Relaxed structures: HfZr3N4

In HfZr3N4, one Hf atom in 4 was replaced by Ti, Nb or Pb. All runs used one cell of 32 atoms, in which the atoms and the lattice relaxed.

HfZr3N4 (P-6m2), relaxed in BEEF-vdW (VASP):
{"group": "P-6m2", "cell": {"a": 3.185, "c": 11.001}, "sites": [["Hf", "1b", 0, 0, 0.5], ["N", "2h", "1/3", "2/3", 0.1256], ["N", "2h", "1/3", "2/3", 0.3777], ["Zr", "1a", 0, 0, 0], ["Zr", "2i", "2/3", "1/3", 0.2508]]}

HfZr3N4 (P-6m2), relaxed in HSE06 (our DFT code):
{"group": "P-6m2", "cell": {"a": 3.166, "c": 10.878}, "sites": [["Hf", "1b", 0, 0, 0.5], ["N", "2i", "2/3", "1/3", 0.1253], ["N", "2i", "2/3", "1/3", 0.3768], ["Zr", "1a", 0, 0, 0], ["Zr", "2h", "1/3", "2/3", 0.2504]]}

Ti substituting for Hf in HfZr3N4 (P-6m2), 1 in 4, relaxed in r2SCAN (our DFT code):
{"group": "P-6m2", "cell": {"a": 6.326, "c": 10.922}, "sites": [["Hf", "3j", 0.3345, 0.1673, 0], ["N", "2g", 0, 0, 0.1217], ["N", "2g", 0, 0, 0.3739], ["N", "6n", 0.003, 0.5015, 0.1211], ["N", "6n", 0.5001, 0.0001, 0.3739], ["Ti", "1c", "1/3", "2/3", 0], ["Zr", "1d", "1/3", "2/3", 0.5], ["Zr", "2i", "2/3", "1/3", 0.2489], ["Zr", "3k", 0.3329, 0.1665, 0.5], ["Zr", "6n", 0.1672, 0.3344, 0.2478]]}

Ti substituting for Hf in HfZr3N4 (P-6m2), 1 in 4, relaxed in PBEsol (our DFT code):
{"group": "P-6m2", "cell": {"a": 6.284, "c": 10.83}, "sites": [["Hf", "3j", 0.3342, 0.1671, 0], ["N", "2g", 0, 0, 0.1221], ["N", "2g", 0, 0, 0.3739], ["N", "6n", 0.0039, 0.5019, 0.1212], ["N", "6n", 0.5001, 0.0003, 0.3739], ["Ti", "1c", "1/3", "2/3", 0], ["Zr", "1d", "1/3", "2/3", 0.5], ["Zr", "2i", "2/3", "1/3", 0.2487], ["Zr", "3k", 0.333, 0.1665, 0.5], ["Zr", "6n", 0.1672, 0.3344, 0.2479]]}

Ti substituting for Hf in HfZr3N4 (P-6m2), 1 in 4, relaxed in BEEF-vdW (VASP):
{"group": "P-6m2", "cell": {"a": 6.348, "c": 10.973}, "sites": [["Hf", "3j", 0.3345, 0.1672, 0], ["N", "2g", 0, 0, 0.1215], ["N", "2g", 0, 0, 0.3738], ["N", "6n", 0.0023, 0.5012, 0.121], ["N", "6n", 0.5001, 0.0001, 0.3739], ["Ti", "1c", "1/3", "2/3", 0], ["Zr", "1d", "1/3", "2/3", 0.5], ["Zr", "2i", "2/3", "1/3", 0.249], ["Zr", "3k", 0.3329, 0.1664, 0.5], ["Zr", "6n", 0.1672, 0.3345, 0.2478]]}

Ti substituting for Hf in HfZr3N4 (P-6m2), 1 in 4, relaxed in HSE06 (our DFT code):
{"group": "P-6m2", "cell": {"a": 6.306, "c": 10.846}, "sites": [["Hf", "3j", 0.3342, 0.1671, 0], ["N", "2g", 0, 0, 0.1224], ["N", "2g", 0, 0, 0.3741], ["N", "6n", 0.0039, 0.5019, 0.1216], ["N", "6n", 0.5001, 0.0002, 0.3741], ["Ti", "1c", "1/3", "2/3", 0], ["Zr", "1d", "1/3", "2/3", 0.5], ["Zr", "2i", "2/3", "1/3", 0.2491], ["Zr", "3k", 0.3329, 0.1664, 0.5], ["Zr", "6n", 0.1672, 0.3344, 0.2481]]}

Nb substituting for Hf in HfZr3N4 (P-6m2), 1 in 4, relaxed in r2SCAN (our DFT code):
{"group": "P-6m2", "cell": {"a": 6.331, "c": 10.949}, "sites": [["Hf", "3j", 0.3321, 0.166, 0], ["N", "2g", 0, 0, 0.1225], ["N", "2g", 0, 0, 0.3739], ["N", "6n", 0.0007, 0.5004, 0.1218], ["N", "6n", 0.5002, 0.0005, 0.3742], ["Nb", "1c", "1/3", "2/3", 0], ["Zr", "1d", "1/3", "2/3", 0.5], ["Zr", "2i", "2/3", "1/3", 0.2495], ["Zr", "3k", 0.3327, 0.1663, 0.5], ["Zr", "6n", 0.1668, 0.3335, 0.2493]]}

Nb substituting for Hf in HfZr3N4 (P-6m2), 1 in 4, relaxed in PBEsol (our DFT code):
{"group": "P-6m2", "cell": {"a": 6.29, "c": 10.854}, "sites": [["Hf", "3j", 0.3323, 0.1661, 0], ["N", "2g", 0, 0, 0.1229], ["N", "2g", 0, 0, 0.3741], ["N", "6n", 0.002, 0.501, 0.1218], ["N", "6n", 0.5002, 0.0005, 0.3742], ["Nb", "1c", "1/3", "2/3", 0], ["Zr", "1d", "1/3", "2/3", 0.5], ["Zr", "2i", "2/3", "1/3", 0.2493], ["Zr", "3k", 0.333, 0.1665, 0.5], ["Zr", "6n", 0.1668, 0.3336, 0.2494]]}

Nb substituting for Hf in HfZr3N4 (P-6m2), 1 in 4, relaxed in BEEF-vdW (VASP):
{"group": "P-6m2", "cell": {"a": 6.353, "c": 10.997}, "sites": [["Hf", "3j", 0.3322, 0.1661, 0], ["N", "2g", 0, 0, 0.1223], ["N", "2g", 0, 0, 0.3739], ["N", "6n", 0.0003, 0.5002, 0.1216], ["N", "6n", 0.5002, 0.0004, 0.3741], ["Nb", "1c", "1/3", "2/3", 0], ["Zr", "1d", "1/3", "2/3", 0.5], ["Zr", "2i", "2/3", "1/3", 0.2496], ["Zr", "3k", 0.3327, 0.1664, 0.5], ["Zr", "6n", 0.1668, 0.3336, 0.2492]]}

Nb substituting for Hf in HfZr3N4 (P-6m2), 1 in 4, relaxed in HSE06 (our DFT code):
{"group": "P-6m2", "cell": {"a": 6.311, "c": 10.869}, "sites": [["Hf", "3j", 0.3318, 0.1659, 0], ["N", "2g", 0, 0, 0.1232], ["N", "2g", 0, 0, 0.374], ["N", "6n", 0.0014, 0.5007, 0.1222], ["N", "6n", 0.5003, 0.0007, 0.3744], ["Nb", "1c", "1/3", "2/3", 0], ["Zr", "1d", "1/3", "2/3", 0.5], ["Zr", "2i", "2/3", "1/3", 0.2496], ["Zr", "3k", 0.3325, 0.1662, 0.5], ["Zr", "6n", 0.1668, 0.3336, 0.2496]]}

Pb substituting for Hf in HfZr3N4 (P-6m2), 1 in 4, relaxed in r2SCAN (our DFT code):
{"group": "P-6m2", "cell": {"a": 6.411, "c": 11.032}, "sites": [["Hf", "3j", 0.3412, 0.1706, 0], ["N", "2g", 0, 0, 0.1226], ["N", "2g", 0, 0, 0.3751], ["N", "6n", 0.0023, 0.5012, 0.3767], ["N", "6n", 0.5149, 0.0299, 0.1309], ["Pb", "1c", "1/3", "2/3", 0], ["Zr", "1d", "1/3", "2/3", 0.5], ["Zr", "2i", "2/3", "1/3", 0.2577], ["Zr", "3k", 0.3321, 0.166, 0.5], ["Zr", "6n", 0.1679, 0.3358, 0.2504]]}

Pb substituting for Hf in HfZr3N4 (P-6m2), 1 in 4, relaxed in PBEsol (our DFT code):
{"group": "P-6m2", "cell": {"a": 6.367, "c": 10.943}, "sites": [["Hf", "3j", 0.3412, 0.1706, 0], ["N", "2g", 0, 0, 0.123], ["N", "2g", 0, 0, 0.3751], ["N", "6n", 0.003, 0.5015, 0.3767], ["N", "6n", 0.5142, 0.0285, 0.1315], ["Pb", "1c", "1/3", "2/3", 0], ["Zr", "1d", "1/3", "2/3", 0.5], ["Zr", "2i", "2/3", "1/3", 0.2587], ["Zr", "3k", 0.3322, 0.1661, 0.5], ["Zr", "6n", 0.1672, 0.3344, 0.2504]]}

Pb substituting for Hf in HfZr3N4 (P-6m2), 1 in 4, relaxed in BEEF-vdW (VASP):
{"group": "P-6m2", "cell": {"a": 6.437, "c": 11.083}, "sites": [["Hf", "3j", 0.3412, 0.1706, 0], ["N", "2g", 0, 0, 0.1225], ["N", "2g", 0, 0, 0.3751], ["N", "6n", 0.0027, 0.5013, 0.3767], ["N", "6n", 0.5152, 0.0303, 0.1309], ["Pb", "1c", "1/3", "2/3", 0], ["Zr", "1d", "1/3", "2/3", 0.5], ["Zr", "2i", "2/3", "1/3", 0.258], ["Zr", "3k", 0.3321, 0.166, 0.5], ["Zr", "6n", 0.1675, 0.3351, 0.2504]]}

Pb substituting for Hf in HfZr3N4 (P-6m2), 1 in 4, relaxed in HSE06 (our DFT code):
{"group": "P-6m2", "cell": {"a": 6.39, "c": 10.966}, "sites": [["Hf", "3j", 0.3404, 0.1702, 0], ["N", "2g", 0, 0, 0.1233], ["N", "2g", 0, 0, 0.3752], ["N", "6n", 0.002, 0.501, 0.377], ["N", "6n", 0.5148, 0.0295, 0.1316], ["Pb", "1c", "1/3", "2/3", 0], ["Zr", "1d", "1/3", "2/3", 0.5], ["Zr", "2i", "2/3", "1/3", 0.2579], ["Zr", "3k", 0.3319, 0.166, 0.5], ["Zr", "6n", 0.1682, 0.3364, 0.2506]]}
